Relaxed structures: In2GaAlSe6

A uniaxial stress strained In2GaAlSe6 along [0001]. Positive strain is tensile. The atoms and the rest of the lattice relaxed, so that the only stress is the imposed one.

In2GaAlSe6 (R3), +1% uniaxial strain along [0001], relaxed in PBE (VASP):
{"group": "R3", "cell": {"a": 6.734, "c": 18.535}, "sites": [["Al", "3a", 0, 0, 0.8443], ["Ga", "3a", 0, 0, 0.1545], ["In", "3a", 0, 0, 0.3607], ["In", "3a", 0, 0, 0.6378], ["Se", "9b", 0.0198, 0.3057, 0.7539], ["Se", "9b", 0.0446, 0.6931, 0.9136]]}

In2GaAlSe6 (R3), +2% uniaxial strain along [0001], relaxed in PBE (VASP):
{"group": "R3", "cell": {"a": 6.719, "c": 18.718}, "sites": [["Al", "3a", 0, 0, 0.156], ["Ga", "3a", 0, 0, 0.8452], ["In", "3a", 0, 0, 0.3619], ["In", "3a", 0, 0, 0.6396], ["Se", "9b", 0.0179, 0.6398, 0.4198], ["Se", "9b", 0.0476, 0.3608, 0.9127]]}

In2GaAlSe6 (R3), +3% uniaxial strain along [0001], relaxed in PBE (VASP):
{"group": "R3", "cell": {"a": 6.704, "c": 18.902}, "sites": [["Al", "3a", 0, 0, 0.1563], ["Ga", "3a", 0, 0, 0.8447], ["In", "3a", 0, 0, 0.3617], ["In", "3a", 0, 0, 0.6397], ["Se", "9b", 0.0177, 0.6395, 0.4199], ["Se", "9b", 0.0478, 0.3605, 0.9126]]}

In2GaAlSe6 (R3), +3% uniaxial strain along [0001], other dimensions held, relaxed in PBE (VASP):
{"group": "R3", "cell": {"a": 6.75, "c": 18.902}, "sites": [["Al", "3a", 0, 0, 0.1562], ["Ga", "3a", 0, 0, 0.8448], ["In", "3a", 0, 0, 0.3619], ["In", "3a", 0, 0, 0.6394], ["Se", "9b", 0.0182, 0.64, 0.42], ["Se", "9b", 0.048, 0.3611, 0.9126]]}
